Hexagonal ScTi5 from first principles

ScTi5 was modelled from ScHf5 (P-62m) by replacing Hf by Ti.

Method
We optimised the atoms and lattice with plane-wave r2SCAN in our DFT code, keeping the symmetry. For comparison we relaxed it with PBEsol (our DFT code).

Computing times, on virtual CPUs of a shared AMD EPYC server
Method | k-points | One run
r2SCAN (our DFT code) | 8×8×7 | 46 s on 1 CPU
PBEsol (our DFT code) | 8×8×7 | 23 s on 1 CPU
OFR2 (VASP) | 8×8×7 | not given
LAK (VASP) | 8×8×7 | not given
HSE06 (our DFT code) | 7×7×6 | 54 s on 4 CPUs
M06-SX (VASP) | 6×6×6 | not given
PBEsol+DMFT (w2dynamics) | 8×8×8 | not given
One run is the wall time to compute the 6-atom cell from scratch, at fixed geometry with those k-points, plus any analysis of its bands, orbitals and charges, which differs between methods. M06-SX (VASP) takes its exact exchange from every second k-point along each axis. DMFT's k-points and times are for primitive cells, which can have fewer atoms, and one run covers its bands and all the iterations of its loop.

The plasma energy is the unscreened one, from the bands' slopes on the Fermi surface, which was sampled on a fine grid of its own, and not on the k-mesh. It is not the plasmon's energy, which is shifted by transitions between bands. Among metals that have been measured, Drude fits to optical data mostly come within 10% of such values for simple and noble metals. They are up to about 40% lower for transition metals and their compounds, and lower still for strongly correlated ones. The mean over directions is a root mean square. The resistivity is only the part that phonons cause in a perfect, ordered crystal, by the Boltzmann equation with harmonic phonons and no thermal expansion. In tests, half of 74 compounds measured 1.1 to 2 times r2SCAN's value, or 1.2 to 2.1 times PBEsol's, in part from their defects. A quarter measured more, carbides often several times as much, and a few about a third less than was computed. With a mean free path under about 3 nm a real metal's resistivity begins to saturate. That is left out, and may be why PBEsol puts titanium's and vanadium's about 25% high. Vanadium's is 60% high in r2SCAN, which makes its coupling too strong. The mean over directions is the inverse of the mean conductivity, and is near a polycrystal's value.

Structure
The crystal is hexagonal (P-62m). Its primitive cell in POSCAR format:
ScTi5
1.0
5.2048 0 0
-2.6024 4.5075 0
0 0 4.6768
Sc Ti
1 5
Direct
0 0 0
0.6667 0.3333 0
0.3333 0.6667 0
0 0.6483 0.5
0.6483 0 0.5
0.3517 0.3517 0.5

Properties
Property | Method and value
Formation energy (eV/atom) | r2SCAN gives 0.029, PBEsol gives 0.026
Volume per atom (Å³) | r2SCAN gives 18.29, PBEsol gives 17.63
Resistivity from phonons at 300 K (mean over directions), in μΩ cm | r2SCAN gives 59.4, PBEsol gives 65.1
Drude plasma energy (mean over directions), in eV | r2SCAN gives 3.03, PBEsol gives 2.92

It has no band gap in r2SCAN, and the states at the Fermi level are mainly Ti d. It has none in HSE06 or M06-SX either. Dynamical mean-field theory (PBEsol+DMFT in w2dynamics; U = 3.7 eV and J = 0.57 eV on Ti d) describes the paramagnet at 600 K. Such results depend on U and J. The paramagnet is a Fermi liquid. It has a mass enhancement of 1.2 and no large unscreened d moment.

Stability
At 0 K, r2SCAN finds no imaginary vibration in a supercell of 48 atoms, though the machine-learned potential PET-MAD-S 1.6 finds it unstable, with imaginary vibration in a supercell of 48 atoms (down to 84i cm⁻¹). In r2SCAN it is unstable against its elements.